Monoclinic Mo4VSTe9 from first principles

Mo4VSTe9 was derived from Hf4ZrSTe9 (Cm; itself made from HfTe2 by substitution) by replacing Hf by Mo, then replacing Zr by V.

How was it computed?
We optimised the atoms and lattice with plane-wave r2SCAN+rVV10 in our DFT code, keeping the symmetry. We then ran the hybrid HSE06 (our DFT code) on the result. For comparison we relaxed it with rVV10 (our DFT code).

Computing times, on virtual CPUs of a shared AMD EPYC server
Method | k-points | One run
r2SCAN+rVV10 (our DFT code) | 8×3×8 | 5.8 min on 4 CPUs
r2SCAN+rVV10 (VASP) | 8×3×8 | not given
rVV10 (our DFT code) | 8×3×8 | 2.4 min on 2 CPUs
r2SCAN+rVV10 (our DFT code, second run) | 8×3×8 | 3.1 min on 6 CPUs
HISS (our DFT code) | 8×3×8 | 3.6 min on 16 CPUs
HSE06 (our DFT code) | 8×3×8 | 2.4 min on 16 CPUs
One run is the wall time to compute the 15-atom cell from scratch, at fixed geometry with those k-points, plus any analysis of its bands, orbitals and charges, which differs between methods.

The formation energy's elemental references include the S8 molecule. HSE06 tends to make a metal's bands too wide and its moments too large, so a GGA is often nearer to measurement. The density of states is a broadened average over interpolated bands, and can be 20% or more from the value at the Fermi level itself.

Where are the atoms?
The crystal is monoclinic, Cm (No. 8), with a = 23.335 Å, b = 3.478 Å, c = 9.431 Å, β = 93.5°. Its sites are S 2a (0.1745, 0, 0.855); V 2a (0.1791, 0, 0.622); Te 2a (0.0147, 0, 0.707), 2a (0.3883, 0, 0.510), 2a (0.6076, 0, 0.506), 2a (0.9800, 0, 0.257), 2a (0.2216, 0, 0.349), 2a (0.6020, 0, 0.096), 2a (0.8102, 0, 0.095), 2a (0.4291, 0, 0.950), 2a (0.7706, 0, 0.658); Mo 2a (0.0237, 0, 0.984), 2a (0.5986, 0, 0.806), 2a (0.8147, 0, 0.382), 2a (0.3854, 0, 0.223).

What does the calculation predict?
Method | Formation energy (eV/atom) | Volume per atom (Å³) | Density of states within 0.4 eV of E_F (states/eV per atom)
r2SCAN+rVV10 | −0.352 | 25.47 | 0.37
HSE06 | n/a | n/a | 0.22
rVV10 | −0.236 | 25.93 | 0.47

It has no band gap in r2SCAN+rVV10, and the states at the Fermi level are mainly Mo d and Te p. It has none in HISS or HSE06 either.